Computed properties of Sn2NiF6 (P-3)

The starting structure is a calculated one from the Alexandria database (agm002270900).

Method
Our DFT code relaxed the cell in r2SCAN+rVV10, with our DFT code's soft PAW datasets, plane waves to 500 eV, Gaussian smearing of 0.02 eV. That geometry also served for the hybrid HSE06 (our DFT code). A copy was also relaxed with rVV10 (our DFT code).

Computing times, on virtual CPUs of a shared AMD EPYC server
Method | k-points | One run
r2SCAN+rVV10 (our DFT code) | 5×5×6 | 48 s on 1 CPU
r2SCAN+rVV10 (VASP) | 5×5×6 | not given
rVV10 (our DFT code) | 5×5×6 | 36 s on 1 CPU
r2SCAN (our DFT code) | 5×5×6 | 30 s on 1 CPU
B3LYP (VASP) | 3×3×4 | not given
B3LYP (our DFT code) | 3×3×4 | 71 s on 1 CPU
HSE06 (our DFT code) | 3×3×4 | 69 s on 1 CPU
HSE06 (VASP) | 3×3×4 | not given
One run is the wall time to compute the 9-atom cell from scratch, at fixed geometry with those k-points, plus any analysis of its bands, orbitals and charges, which differs between methods. Semilocal runs correct the energies, forces and stresses of B3LYP (our DFT code) and HSE06 (our DFT code) for a coarse k-mesh, and a single run's time leaves them out.

The HSE06 k-mesh is coarse, which can put its gap about 0.1 eV off. The spins were started parallel.

Structure
The crystal is trigonal (P-3). Its primitive cell in POSCAR format:
Sn2NiF6
1.0
5.8023 0 0
-2.9012 5.025 0
0 0 4.2719
F Ni Sn
6 1 2
Direct
0.6468 0.8842 0.2103
0.3532 0.1158 0.7897
0.2373 0.3532 0.2103
0.7627 0.6468 0.7897
0.1158 0.7627 0.2103
0.8842 0.2373 0.7897
0 0 0
0.3333 0.6667 0.8319
0.6667 0.3333 0.1681

Stability
At 0 K, rVV10 finds it unstable, with imaginary vibration at the zone centre (down to 53i cm⁻¹).

Properties
Property | Method and value
Band gap (eV) | r2SCAN+rVV10 gives 2.78, HSE06 gives 4.58, rVV10 gives 1.54
Formation energy (eV/atom) | r2SCAN+rVV10 gives −2.296, rVV10 gives −2.188
Spin moment per atom (μB) | r2SCAN+rVV10 gives 0.22, HSE06 gives 0.22, rVV10 gives 0.22
Volume per atom (Å³) | r2SCAN+rVV10 gives 13.84, rVV10 gives 13.67

In r2SCAN+rVV10 the valence edge is mainly F p, Ni d and Sn s; the conduction edge is mainly Ni d. The Bethe-Salpeter method HSE06+BSE in the program VASP has no result, as its attraction between an electron and a hole came out nearly as large as the gap, or larger.